Orthorhombic Hf2TiCr2Ge3 from first principles

The starting structure is that of Hf3Fe2Si3 (Cmcm), with Fe replaced by Cr, the Hf on one of its sites replaced by Ti, and Si replaced by Ge.

Method
VASP relaxed the atoms and the lattice in PBE, with PBE PAW potentials (Ti_pv, Cr_pv, Ge_d, Hf_pv), a 520 eV cutoff, Gaussian smearing of 0.1 eV and 7×7×2 k-points along the computed cell's own vectors. The spins are collinear and spin–orbit coupling is left out, so no moment has an orbital part. An atom's moment is the part within a sphere round it, so the atoms' moments needn't add up to the cell's. In a test, such moments on V to Ni lay typically 0.2 to 0.4 μB from measured ordered moments. In a test, a search of spin orders like the one below ended with antiparallel spins for three in four known antiferromagnets, and with parallel ones for seven in eight ferromagnets.

Computing times, on virtual CPUs of a shared Intel Xeon server
Method | k-points | Work | Runs | Total CPU time
PBE (VASP) | 7×7×2 | 1 cell of 16 atoms, relaxed | 6 | 6 h
A total includes any relaxation, mostly from another method's geometry, and further runs for band edges, spin states, other properties or references, whose cells and meshes can differ.

A machine-learned potential finds that the relaxed structure, once disturbed, distorts and gains about 8 meV per atom or more. The PBE formation energy is against the pure elements, each relaxed by the same method, and has no fitted corrections. In a test on known compounds, such values lay typically 0.05 eV per atom from measured enthalpies, and over 0.18 in one case of ten. It doesn't show whether the crystal is stable against other compounds.

Structure
The crystal is orthorhombic (Cmcm). Its 16-atom cell in extended XYZ format, in Å:
16
Lattice="1.9221 -5.3658 0 1.9221 5.3658 0 0 0 12.9371" pbc="T T T"
Ti 1.922 -1.711 3.234
Ti 1.922 1.711 9.703
Cr 1.922 -2.931 11.87
Cr 1.922 2.931 1.067
Cr 1.922 -2.931 7.536
Cr 1.922 2.931 5.401
Ge 1.922 -1.114 5.847
Ge 1.922 1.114 7.09
Ge 1.922 -1.114 0.621
Ge 1.922 1.114 12.316
Ge 1.922 1.725 3.234
Ge 1.922 -1.725 9.703
Hf 1.922 -4.606 4.972
Hf 1.922 4.606 7.965
Hf 1.922 -4.606 1.496
Hf 1.922 4.606 11.441

Spin moments in μB, in the same order of atoms:
PBE: −0.33 −0.33 1.45 1.45 1.45 1.45 −0.02 −0.02 −0.02 −0.02 −0.02 −0.02 −0.05 −0.05 −0.05 −0.05

Results
Property | Method and value
Net spin moment of the 16-atom cell | PBE gives 4.82 μB
Formation energy | PBE gives −0.352 eV/atom
Volume | PBE gives 16.68 Å³ per atom

In PBE the state given has parallel spins, and no gap or one of under 0.1 eV. Its spins started with sizes of 3 μB on Cr. The crystal was first relaxed from a start with parallel spins, and two other patterns of signs were then tried at that geometry. The first state is the one given. The nearest other had antiparallel spins that cancel, and lay 7 meV per atom of Cr above it. So small a difference leaves the true order open. The relaxation kept the symmetry of the atoms and their starting spins. Any distortions of under 0.02 Å were then averaged out.